Relaxed structures: Cu2Sb

The outermost plane of Sb on both faces of a (001) film of Cu2Sb was replaced by Ge, As or Pb. The film has 12 atoms in its cell. They relaxed, at the in-plane lattice that an earlier step gave it.

A (001) film of Cu2Sb, about 12 Å thick, relaxed in PBE (VASP):
12
Lattice="4.0327 0 0 0 4.0327 0 0 0 22.854" pbc="T T F"
Sb 2.016 0 6.387
Cu 0 2.016 6.8
Cu 0 0 8.334
Cu 2.016 2.016 8.334
Cu 2.016 0 9.95
Sb 0 2.016 10.201
Sb 2.016 0 12.653
Cu 0 2.016 12.904
Cu 0 0 14.52
Cu 2.016 2.016 14.52
Cu 2.016 0 16.054
Sb 0 2.016 16.467

A (001) film of Cu2Sb, about 12 Å thick, with Ge for the outermost Sb, relaxed in PBE (VASP):
12
Lattice="4.0327 0 0 0 4.0327 0 0 0 23.081" pbc="T T F"
Ge 2.016 0 6.799
Cu 0 2.016 6.944
Cu 0 0 8.446
Cu 2.016 2.016 8.446
Cu 2.016 0 9.998
Sb 0 2.016 10.398
Sb 2.016 0 12.683
Cu 0 2.016 13.083
Cu 0 0 14.635
Cu 2.016 2.016 14.635
Cu 2.016 0 16.137
Ge 0 2.016 16.282

A (001) film of Cu2Sb, about 12 Å thick, with As for the outermost Sb, relaxed in PBE (VASP):
12
Lattice="4.0327 0 0 0 4.0327 0 0 0 23.081" pbc="T T F"
As 2.016 0 6.836
Cu 0 2.016 6.936
Cu 0 0 8.436
Cu 2.016 2.016 8.436
Cu 2.016 0 10.037
Sb 0 2.016 10.356
Sb 2.016 0 12.725
Cu 0 2.016 13.044
Cu 0 0 14.645
Cu 2.016 2.016 14.645
Cu 2.016 0 16.145
As 0 2.016 16.245

A (001) film of Cu2Sb, about 12 Å thick, with Pb for the outermost Sb, relaxed in PBE (VASP):
12
Lattice="4.0327 0 0 0 4.0327 0 0 0 23.081" pbc="T T F"
Pb 2.016 0 6.253
Cu 0 2.016 6.988
Cu 0 0 8.48
Cu 2.016 2.016 8.48
Cu 2.016 0 10.049
Sb 0 2.016 10.347
Sb 2.016 0 12.734
Cu 0 2.016 13.032
Cu 0 0 14.601
Cu 2.016 2.016 14.601
Cu 2.016 0 16.093
Pb 0 2.016 16.828
